Relaxed structures: Co2Sb3

One point defect at a time was put into Co2Sb3: Sb interstitial; N interstitial. The perfect cell has 30 atoms. Its lattice was held, and the atoms relaxed.

A neutral Sb interstitial in Co2Sb3 (R-3c), 30-atom cell, relaxed in r2SCAN:
{"group": "P-3", "cell": {"a": 6.484, "c": 15.722}, "sites": [["Co", "2c", 0, 0, 0.1611], ["Co", "2c", 0, 0, 0.3366], ["Co", "2d", "1/3", "2/3", 0.1655], ["Co", "2d", "1/3", "2/3", 0.501], ["Co", "2d", "1/3", "2/3", 0.6768], ["Co", "2d", "1/3", "2/3", 0.9982], ["Sb", "1b", 0, 0, 0.5], ["Sb", "6g", 0.0007, 0.6696, 0.2444], ["Sb", "6g", 0.0044, 0.6708, 0.9183], ["Sb", "6g", 0.013, 0.3795, 0.405]]}

A neutral Sb interstitial in Co2Sb3 (R-3c), 30-atom cell, relaxed in PBEsol:
{"group": "P-3", "cell": {"a": 6.427, "c": 15.648}, "sites": [["Co", "2c", 0, 0, 0.1616], ["Co", "2c", 0, 0, 0.3358], ["Co", "2d", "1/3", "2/3", 0.1647], ["Co", "2d", "1/3", "2/3", 0.503], ["Co", "2d", "1/3", "2/3", 0.6763], ["Co", "2d", "1/3", "2/3", 0.9988], ["Sb", "1b", 0, 0, 0.5], ["Sb", "6g", 0.0003, 0.668, 0.2442], ["Sb", "6g", 0.0059, 0.6724, 0.9185], ["Sb", "6g", 0.0163, 0.3821, 0.4043]]}

A neutral N interstitial in Co2Sb3 (R-3c), 30-atom cell, relaxed in r2SCAN:
31
Lattice="-6.4837 0 0 -3.2419 -5.6151 0 0 0 15.7219" pbc="T T T"
Co -3.264 -1.871 0.007
Sb -2.221 -3.742 1.289
Sb -5.406 -1.839 1.289
Sb -2.166 -0.032 1.289
Co -3.264 -5.614 2.571
Co -6.506 -3.742 2.6
Sb -4.362 -3.708 3.876
Sb -1.124 -1.902 3.876
Sb -4.307 -0.001 3.876
Co -3.264 -5.614 5.185
Co -3.264 -1.871 5.156
Sb -5.43 -5.585 6.457
Sb -8.639 -3.753 6.457
Sb -5.448 -1.89 6.457
Co -6.506 -3.742 7.793
Co -3.264 -1.871 7.805
N -3.264 -5.614 8.73
Sb -4.311 -3.726 9.093
Sb -1.134 -1.85 9.093
Sb -4.347 -0.036 9.093
Co -6.506 -3.742 10.475
Co -3.264 -5.614 10.611
Sb -5.463 -5.596 11.844
Sb -2.149 -3.718 11.844
Sb -5.422 -1.912 11.844
Co -3.264 -1.871 13.095
Co -3.264 -5.614 13.157
Sb -7.603 -5.585 14.424
Sb -4.361 -3.771 14.424
Sb -7.553 -1.871 14.424
Co -6.506 -3.742 15.7

A neutral N interstitial in Co2Sb3 (R-3c), 30-atom cell, relaxed in PBEsol:
31
Lattice="-6.4272 0 0 -3.2136 -5.5661 0 0 0 15.6485" pbc="T T T"
Sb -2.213 -3.708 1.284
Sb -5.353 -1.813 1.284
Sb -2.141 -0.042 1.284
Co -3.236 -5.565 2.576
Co -6.449 -3.71 2.578
Sb -4.329 -3.664 3.864
Sb -1.122 -1.896 3.864
Sb -4.256 -0.003 3.864
Co -3.236 -5.565 5.152
Co -3.236 -1.854 5.157
Sb -5.367 -5.524 6.446
Sb -8.561 -3.74 6.446
Sb -5.419 -1.865 6.446
Co -6.449 -3.71 7.779
Co -3.236 -1.854 7.761
N -3.236 -5.565 8.635
Sb -4.27 -3.676 9.07
Sb -1.141 -1.839 9.07
Sb -4.296 -0.047 9.07
Co -6.449 -3.71 10.416
Co -3.236 -5.565 10.528
Sb -5.425 -5.549 11.776
Sb -2.127 -3.677 11.776
Sb -5.368 -1.903 11.776
Co -3.236 -1.854 13.043
Co -3.236 -5.565 13.068
Sb -7.542 -5.525 14.35
Sb -4.331 -3.749 14.35
Sb -7.475 -1.855 14.35
Co -6.449 -3.71 15.64
Co -3.236 -1.854 15.639
